Nb2Pt2S4TeSe3 (P1)

Nb2Pt2S4TeSe3 was built from TaPtS2Se2 (Cm; itself made from PtSe2 by substitution) by replacing Ta by Nb, then replacing 25% of the Se by Te in an ordered pattern.

The geometry is from r2SCAN+D3(BJ) (VASP, 450 eV cutoff).

Computing times, on virtual CPUs of a shared Intel Xeon server
Method | k-points | One run
r2SCAN+D3(BJ) (VASP) | 6×6×6 | 3.5 min on 12 CPUs
One run is the wall time to compute the 12-atom cell from scratch, at fixed geometry with those k-points, plus any analysis of its bands, orbitals and charges, which differs between methods.

The formation energy's elemental references include the S8 molecule. The density of states is a broadened average over interpolated bands, and can be 20% or more from the value at the Fermi level itself.

The crystal is triclinic (P1). Its primitive cell in extended XYZ format, in Å:
12
Lattice="-3.7334 1.7614 -5.5028 -6.6814 -1.7549 -0.2178 -2.9528 3.5211 5.2855" pbc="T T T"
S -7.586 0.002 -1.857
S -7.668 3.519 -1.95
S -4.312 1.77 -1.233
S -7.264 1.76 4.061
Te -5.774 0.005 1.431
Se -5.982 3.526 1.249
Se -5.858 1.778 -4.462
Se -8.821 1.75 0.827
Nb -5.424 3.527 -2.528
Nb -5.364 -0.002 -2.568
Pt -9.548 1.778 4.853
Pt -6.605 1.753 -0.434

Its r2SCAN+D3(BJ) energy of mixing from NbPtS2Se2 and NbPtS2Te2 in the Cm structure is −8 meV/atom.

Method | Formation energy (eV/atom) | Volume per atom (Å³) | Density of states within 0.4 eV of E_F (states/eV per atom)
r2SCAN+D3(BJ) | −0.694 | 21.09 | 0.46

It has no band gap in r2SCAN+D3(BJ), and the states at the Fermi level are mainly Nb d and Pt d.